Relaxed structures: CuAl2O4

In CuAl2O4, one Cu atom in 4 was replaced by Cr, In or Au. All runs used one cell of 28 atoms, in which the atoms and the lattice relaxed.

CuAl2O4 (I41/amd), spin-polarized, relaxed in MS0 (VASP):
{"group": "I4_1/amd", "origin": 2, "cell": {"a": 5.714, "c": 8.084}, "sites": [["Al", "8c", 0, 0, 0], ["Cu", "4b", 0, 0.25, 0.375], ["O", "16h", 0, 0.0291, 0.7646]]}

In substituting for Cu in CuAl2O4 (I41/amd), 1 in 4, spin-polarized, relaxed in PBEsol (VASP):
{"group": "P-4m2", "cell": {"a": 5.78, "c": 8.132}, "sites": [["Al", "4j", 0, 0.2527, 0.119], ["Al", "4k", 0.2572, 0.5, 0.371], ["Cu", "1b", 0.5, 0.5, 0], ["Cu", "2g", 0, 0.5, 0.7556], ["In", "1d", 0, 0, 0.5], ["O", "4j", 0, 0.2164, 0.887], ["O", "4j", 0, 0.286, 0.3575], ["O", "4k", 0.2189, 0.5, 0.1389], ["O", "4k", 0.2776, 0.5, 0.6089]]}

Au substituting for Cu in CuAl2O4 (I41/amd), 1 in 4, spin-polarized, relaxed in PBEsol (VASP):
{"group": "P-4m2", "cell": {"a": 5.77, "c": 8.183}, "sites": [["Al", "4j", 0, 0.2516, 0.1191], ["Al", "4k", 0.255, 0.5, 0.3707], ["Au", "1d", 0, 0, 0.5], ["Cu", "1b", 0.5, 0.5, 0], ["Cu", "2g", 0, 0.5, 0.7476], ["O", "4j", 0, 0.2203, 0.8887], ["O", "4j", 0, 0.2927, 0.3484], ["O", "4k", 0.2229, 0.5, 0.1345], ["O", "4k", 0.279, 0.5, 0.609]]}

Au substituting for Cu in CuAl2O4 (I41/amd), 1 in 4, spin-polarized, relaxed in r2SCAN (VASP):
{"group": "P-4m2", "cell": {"a": 5.897, "c": 7.78}, "sites": [["Al", "4j", 0, 0.2525, 0.1193], ["Al", "4k", 0.2547, 0.5, 0.37], ["Au", "1d", 0, 0, 0.5], ["Cu", "1b", 0.5, 0.5, 0], ["Cu", "2g", 0, 0.5, 0.7473], ["O", "4j", 0, 0.2117, 0.8797], ["O", "4j", 0, 0.3031, 0.3577], ["O", "4k", 0.2145, 0.5, 0.1248], ["O", "4k", 0.2873, 0.5, 0.6183]]}

Au substituting for Cu in CuAl2O4 (I41/amd), 1 in 4, spin-polarized, relaxed in MS0 (VASP):
{"group": "P-4m2", "cell": {"a": 5.762, "c": 8.219}, "sites": [["Al", "4j", 0, 0.2546, 0.1195], ["Al", "4k", 0.2562, 0.5, 0.3714], ["Au", "1d", 0, 0, 0.5], ["Cu", "1b", 0.5, 0.5, 0], ["Cu", "2g", 0, 0.5, 0.7554], ["O", "4j", 0, 0.2217, 0.8905], ["O", "4j", 0, 0.2934, 0.3463], ["O", "4k", 0.2209, 0.5, 0.1317], ["O", "4k", 0.2785, 0.5, 0.6083]]}
